Relaxed structures: LaO2

In LaO2, one La atom in 10 was replaced by Zr or Sm. All runs used one cell of 30 atoms, in which the atoms and the lattice relaxed.

LaO2 (Immm), relaxed in r2SCAN+D3(BJ)-ATM (our DFT code):
{"group": "Immm", "cell": {"a": 3.732, "b": 4.4, "c": 11.976}, "sites": [["La", "4i", 0, 0, 0.3516], ["O", "4g", 0, 0.3303, 0], ["O", "4j", 0, 0.5, 0.27]]}

LaO2 (Immm), relaxed in LDA (CP2K):
{"group": "Immm", "cell": {"a": 3.7, "b": 4.337, "c": 11.856}, "sites": [["La", "4i", 0, 0, 0.3522], ["O", "4g", 0, 0.329, 0], ["O", "4j", 0, 0.5, 0.2693]]}

Zr substituting for La in LaO2 (Immm), 1 in 10, spin-polarized, relaxed in r2SCAN (our DFT code):
30
Lattice="5.507 2.163 5.9393 -5.507 -2.163 5.9393 7.3539 -4.3547 0" pbc="T T T"
La 1.84 -2.174 1.703
La 5.601 -2.181 1.808
O 1.822 0.014 2.75
O 5.517 -4.352 2.784
O -0.017 -2.201 3.174
O 3.697 -2.148 3.174
O 7.336 -2.08 3.359
La 3.679 -0.01 4.248
La 3.63 -4.317 4.271
La 0.051 -0.032 4.271
O -2.153 -3.56 5.648
O 5.833 -0.789 5.648
O 8.887 -0.728 5.667
O 5.808 0.705 5.667
O 1.773 -5.19 5.999
O 5.522 -3.605 6.001
O 9.262 -3.513 5.999
O 1.798 -3.332 5.968
O 1.882 -1.017 5.968
O -1.842 -0.744 6.001
La 3.64 -4.343 7.716
La 0.041 -0.005 7.716
La 3.586 -0.005 7.747
O 7.365 -2.2 8.689
O 0.168 -2.172 8.773
O 3.512 -2.177 8.773
O 5.517 -4.352 9.156
O 1.851 -0.106 9.298
Zr 1.84 -2.174 10.018
La 5.509 -2.176 10.187

Zr substituting for La in LaO2 (Immm), 1 in 10, spin-polarized, relaxed in PBEsol (our DFT code):
30
Lattice="5.4659 2.1465 5.8875 -5.4659 -2.1465 5.8875 7.2981 -4.3191 0" pbc="T T T"
La 1.826 -2.157 1.689
La 5.561 -2.164 1.791
O 1.812 0.011 2.73
O 5.475 -4.317 2.765
O -0.016 -2.181 3.146
O 3.668 -2.133 3.146
O 7.282 -2.07 3.327
La 3.601 -4.28 4.237
La 0.051 -0.034 4.237
La 3.654 -0.009 4.212
O -2.137 -3.535 5.597
O 5.789 -0.779 5.597
O 8.819 -0.728 5.615
O 5.765 0.707 5.615
O 1.757 -5.139 5.947
O 5.48 -3.576 5.95
O 9.193 -3.494 5.947
O 1.784 -3.309 5.918
O 1.868 -1.005 5.918
O -1.828 -0.738 5.95
La 3.613 -4.309 7.646
La 0.039 -0.005 7.646
La 3.557 -0.003 7.678
O 7.306 -2.179 8.618
O 0.158 -2.156 8.691
O 3.495 -2.158 8.691
O 5.475 -4.317 9.074
O 1.836 -0.097 9.214
Zr 1.826 -2.157 9.933
La 5.464 -2.158 10.1

Zr substituting for La in LaO2 (Immm), 1 in 10, spin-polarized, relaxed in r2SCAN+D3(BJ)-ATM (our DFT code):
30
Lattice="5.4954 2.154 5.9259 -5.4954 -2.154 5.9259 7.3389 -4.3377 0" pbc="T T T"
La 1.836 -2.166 1.699
La 5.584 -2.172 1.796
O 1.818 0.014 2.741
O 5.506 -4.335 2.771
O -0.017 -2.192 3.17
O 3.69 -2.14 3.17
O 7.319 -2.073 3.353
La 3.67 -0.009 4.241
La 3.623 -4.302 4.263
La 0.05 -0.029 4.263
O -2.141 -3.543 5.641
O 5.814 -0.789 5.641
O 8.87 -0.73 5.657
O 5.793 0.706 5.657
O 1.771 -5.174 5.984
O 5.511 -3.588 5.987
O 9.241 -3.495 5.984
O 1.797 -3.313 5.955
O 1.876 -1.018 5.955
O -1.838 -0.743 5.987
La 3.631 -4.326 7.694
La 0.042 -0.006 7.694
La 3.584 -0.006 7.722
O 7.35 -2.192 8.667
O 0.167 -2.164 8.752
O 3.506 -2.168 8.752
O 5.506 -4.335 9.136
O 1.849 -0.105 9.279
Zr 1.836 -2.166 9.997
La 5.498 -2.169 10.167

Zr substituting for La in LaO2 (Immm), 1 in 10, spin-polarized, relaxed in HSE06 (our DFT code):
30
Lattice="5.4921 2.1625 5.9296 -5.4921 -2.1625 5.9296 7.333 -4.351 0" pbc="T T T"
La 1.835 -2.173 1.698
La 5.605 -2.174 1.821
O 1.817 0.014 2.749
O 5.501 -4.348 2.791
O -0.018 -2.201 3.153
O 3.687 -2.145 3.153
O 7.323 -2.078 3.353
La 3.666 -0.017 4.235
La 3.616 -4.303 4.261
La 0.053 -0.043 4.261
O -2.166 -3.566 5.625
O 5.836 -0.78 5.625
O 8.861 -0.71 5.651
O 5.792 0.69 5.651
O 1.763 -5.139 5.988
O 5.507 -3.614 5.997
O 9.24 -3.558 5.988
O 1.794 -3.277 5.955
O 1.876 -1.069 5.955
O -1.838 -0.732 5.997
La 3.635 -4.336 7.713
La 0.034 -0.01 7.713
La 3.557 -0.009 7.751
O 7.345 -2.197 8.678
O 0.167 -2.171 8.765
O 3.503 -2.175 8.765
O 5.501 -4.348 9.143
O 1.838 -0.105 9.283
Zr 1.835 -2.173 10.005
La 5.496 -2.166 10.165

Zr substituting for La in LaO2 (Immm), 1 in 10, spin-polarized, relaxed in LDA (CP2K):
30
Lattice="5.4488 2.1218 5.8715 -5.4488 -2.1218 5.8715 7.2764 -4.272 0" pbc="T T T"
La 1.821 -2.133 1.678
La 5.537 -2.137 1.773
O 1.808 0.011 2.727
O 5.459 -4.269 2.753
O -0.015 -2.156 3.136
O 3.656 -2.11 3.136
O 7.257 -2.045 3.317
La 3.593 -4.238 4.231
La 0.048 -0.028 4.231
La 3.643 -0.009 4.209
O -2.133 -3.487 5.579
O 5.775 -0.779 5.579
O 8.791 -0.73 5.6
O 5.748 0.708 5.6
O 1.761 -5.084 5.929
O 5.464 -3.528 5.934
O 9.157 -3.454 5.929
O 1.783 -3.247 5.904
O 1.858 -1.019 5.904
O -1.822 -0.739 5.934
La 3.6 -4.26 7.617
La 0.041 -0.006 7.617
La 3.553 -0.007 7.645
O 7.283 -2.156 8.599
O 0.161 -2.131 8.679
O 3.481 -2.135 8.679
O 5.459 -4.269 9.045
O 1.833 -0.099 9.188
Zr 1.821 -2.133 9.911
La 5.447 -2.136 10.081
